Hexagonal Sc3Pd2Al3Si from first principles

The starting structure is a calculated one from the Open Quantum Materials Database.

Our DFT code relaxed the cell in PBEsol, with our DFT code's soft PAW datasets, plane waves to 420 eV, Gaussian smearing of 0.1 eV. A copy was also relaxed with the hybrid HSE06 (our DFT code), the machine-learned potential PET-OMAD-S and LDA (VASP).

Computing times, on virtual CPUs of a shared AMD EPYC server
Method | k-points | One run
PBEsol (our DFT code) | 5×5×8 | 19 s on 1 CPU
LDA (VASP) | 5×5×8 | not given
r2SCAN (our DFT code) | 5×5×8 | 48 s on 1 CPU
TM (VASP) | 5×5×8 | not given
HSE06 (our DFT code) | 5×5×8 | 64 s on 4 CPUs
PET-OMAD-S | n/a | under 1 s on 1 CPU
PBEsol+DMFT (w2dynamics) | 12×6×6 | not given
One run is the wall time to compute the 9-atom cell from scratch, at fixed geometry with those k-points, plus any analysis of its bands, orbitals and charges, which differs between methods. DMFT's k-points and times are for primitive cells, which can have fewer atoms, and one run covers its bands and all the iterations of its loop.

HSE06 tends to make a metal's bands too wide and its moments too large, so a GGA is often nearer to measurement. The density of states is a broadened average over interpolated bands, and can be 20% or more from the value at the Fermi level itself.

{"space_group": "P-62m (No. 189)", "abc_angstrom": [7.068, 7.068, 3.583], "angles": [90, 90, 120], "sites": [["Al", "3g", 0, 0.2642, 0.5], ["Si", "1a", 0, 0, 0], ["Sc", "3f", 0, 0.6052, 0], ["Pd", "2d", 0.3333, 0.6667, 0.5]]}

At 0 K, HSE06 finds no imaginary vibration at the zone centre.

Property | PBEsol | HSE06 | PET-OMAD-S | LDA
Formation energy (eV/atom) | −0.757 | −0.850 | −0.761 | −0.773
Volume per atom (Å³) | 17.22 | 17.60 | 17.19 | 16.80
Bulk modulus (GPa) | 110 | 109 | 105 | n/a
Density of states at E_F (states/eV per atom) | 0.43 | 0.23 | n/a | 0.43
Shear modulus (GPa) | 59 | 63 | 51 | n/a
Debye temperature from elasticity (K) | 446 | 460 | 413 | n/a
Highest phonon at Γ (cm⁻¹) | 332 | 327 | 340 | n/a

It has no band gap in PBEsol, and the states at the Fermi level are mainly Sc d and Al p. It has none in HSE06 either. Dynamical mean-field theory (PBEsol+DMFT in w2dynamics; U = 5.1 eV and J = 0.7 eV on Pd d) describes the paramagnet at 600 K. Such results depend on U and J. The paramagnet is a Fermi liquid. It has a mass enhancement of 1.0 and no large unscreened d moment.